Relaxed structures: CaMg2Au2

One point defect at a time was put into CaMg2Au2: Mg vacancy; Au-on-Ca antisite. The perfect cell has 30 atoms. Its lattice was held, and the atoms relaxed.

CaMg2Au2 (P4/mmm), relaxed in r2SCAN:
{"group": "P4/mmm", "cell": {"a": 4.208, "c": 6.302}, "sites": [["Au", "2h", 0.5, 0.5, 0.2159], ["Ca", "1a", 0, 0, 0], ["Mg", "2e", 0, 0.5, 0.5]]}

CaMg2Au2 (P4/mmm), relaxed in PBEsol:
{"group": "P4/mmm", "cell": {"a": 4.185, "c": 6.274}, "sites": [["Au", "2h", 0.5, 0.5, 0.2152], ["Ca", "1a", 0, 0, 0], ["Mg", "2e", 0, 0.5, 0.5]]}

A neutral Mg vacancy in CaMg2Au2 (P4/mmm), 30-atom cell, relaxed in r2SCAN:
{"group": "C2/m", "cell": {"a": 11.902, "b": 12.604, "c": 9.409, "beta": 108.43}, "sites": [["Au", "4g", 0, 0.1432, 0], ["Au", "4g", 0, 0.3598, 0], ["Au", "8j", 0.17, 0.153, 0.6695], ["Au", "8j", 0.1728, 0.3686, 0.6653], ["Ca", "4e", 0.25, 0.25, 0], ["Ca", "8j", 0.0822, 0.2559, 0.3333], ["Mg", "2d", 0, 0.5, 0.5], ["Mg", "4i", 0.0638, 0, 0.789], ["Mg", "4i", 0.0808, 0.5, 0.8353], ["Mg", "4i", 0.1645, 0, 0.1421], ["Mg", "4i", 0.1752, 0.5, 0.1719], ["Mg", "4i", 0.2119, 0, 0.4874]]}

A neutral Mg vacancy in CaMg2Au2 (P4/mmm), 30-atom cell, relaxed in PBEsol:
{"group": "C2/m", "cell": {"a": 11.838, "b": 12.549, "c": 9.359, "beta": 108.43}, "sites": [["Au", "4g", 0, 0.1445, 0], ["Au", "4g", 0, 0.3603, 0], ["Au", "8j", 0.1692, 0.155, 0.6694], ["Au", "8j", 0.175, 0.37, 0.6648], ["Ca", "4e", 0.25, 0.25, 0], ["Ca", "8j", 0.0821, 0.2565, 0.3334], ["Mg", "2d", 0, 0.5, 0.5], ["Mg", "4i", 0.0619, 0, 0.7856], ["Mg", "4i", 0.0809, 0.5, 0.8349], ["Mg", "4i", 0.164, 0, 0.1385], ["Mg", "4i", 0.1762, 0.5, 0.1728], ["Mg", "4i", 0.2065, 0, 0.4862]]}

A neutral Au-on-Ca antisite in CaMg2Au2 (P4/mmm), 30-atom cell, relaxed in r2SCAN (doubtful: the cell's symmetry or starting geometry may have kept it from a lower structure):
{"group": "C2/m", "cell": {"a": 11.902, "b": 12.604, "c": 9.409, "beta": 108.43}, "sites": [["Au", "2a", 0, 0, 0], ["Au", "8j", 0.0791, 0.1078, 0.3203], ["Au", "8j", 0.0826, 0.392, 0.3388], ["Au", "8j", 0.239, 0.107, 0.999], ["Ca", "2b", 0, 0.5, 0], ["Ca", "4i", 0.165, 0, 0.6607], ["Ca", "4i", 0.1706, 0.5, 0.6687], ["Mg", "4f", 0.25, 0.25, 0.5], ["Mg", "4h", 0, 0.243, 0.5], ["Mg", "8j", 0.0863, 0.2568, 0.8335], ["Mg", "8j", 0.1637, 0.2571, 0.1634]]}

A neutral Au-on-Ca antisite in CaMg2Au2 (P4/mmm), 30-atom cell, relaxed in PBEsol (doubtful: the cell's symmetry or starting geometry may have kept it from a lower structure):
{"group": "C2/m", "cell": {"a": 11.838, "b": 12.549, "c": 9.359, "beta": 108.43}, "sites": [["Au", "2a", 0, 0, 0], ["Au", "8j", 0.0777, 0.1075, 0.3155], ["Au", "8j", 0.0822, 0.3925, 0.3412], ["Au", "8j", 0.2352, 0.1066, 0.9986], ["Ca", "2b", 0, 0.5, 0], ["Ca", "4i", 0.1647, 0, 0.6595], ["Ca", "4i", 0.172, 0.5, 0.6702], ["Mg", "4f", 0.25, 0.25, 0.5], ["Mg", "4h", 0, 0.2406, 0.5], ["Mg", "8j", 0.087, 0.2589, 0.8332], ["Mg", "8j", 0.1629, 0.2593, 0.1627]]}
